Sr2IrPtO6 (P-3m1)

Sr2IrPtO6 was built from Ba2CoPtO6 (P-3m1) by replacing Co by Ir, then replacing Ba by Sr.

Method
Structure relaxed by PBEsol in the program VASP. Relaxed separately: the machine-learned potential MACE-MPA-0.

Computing times, on virtual CPUs of a shared Intel Xeon server
Method | k-points | One run
PBEsol (VASP) | 7×7×6 | 1.9 min on 1 CPU
MS-PBEl (VASP) | 7×7×6 | 4.7 min on 1 CPU
r2SCAN (VASP) | 7×7×6 | 2.5 min on 2 CPUs
MACE-MPA-0 | n/a | under 1 s on 1 CPU
One run is the wall time to compute the 10-atom cell from scratch, at fixed geometry with those k-points, plus any analysis of its bands, orbitals and charges, which differs between methods.

A machine-learned potential finds that this structure, once disturbed, distorts and gains at least 82 meV per atom. The density of states is a broadened average over interpolated bands, and can be 20% or more from the value at the Fermi level itself.

Structure
The crystal is trigonal (P-3m1). Its primitive cell in JSON:
{"lattice_angstrom": [[5.3561, 0.0, 0.0], [-2.678, 4.6385, 0.0], [0.0, 0.0, 5.5669]], "species": ["O", "O", "O", "O", "O", "O", "Ir", "Sr", "Sr", "Pt"], "fractional": [[0.1582, 0.8418, 0.7483], [0.8418, 0.1582, 0.2517], [0.1582, 0.3164, 0.7483], [0.8418, 0.6836, 0.2517], [0.6836, 0.8418, 0.7483], [0.3164, 0.1582, 0.2517], [0.0, 0.0, 0.0], [0.3333, 0.6667, 0.2562], [0.6667, 0.3333, 0.7438], [0.0, 0.0, 0.5]]}

Properties
Formation energy (eV/atom): PBEsol gives −1.549, MACE-MPA-0 gives −1.618
Volume per atom (Å³): PBEsol gives 13.83, MACE-MPA-0 gives 14.59
Density of states at E_F (states/eV per atom): PBEsol gives 0.71

It has no band gap in PBEsol, and the states at the Fermi level are mainly Ir d and O p. The hybrid HSE06 in the program VASP has no result, as it failed a test of convergence.

Stability
At 0 K, MACE-MPA-0 finds it unstable against strain.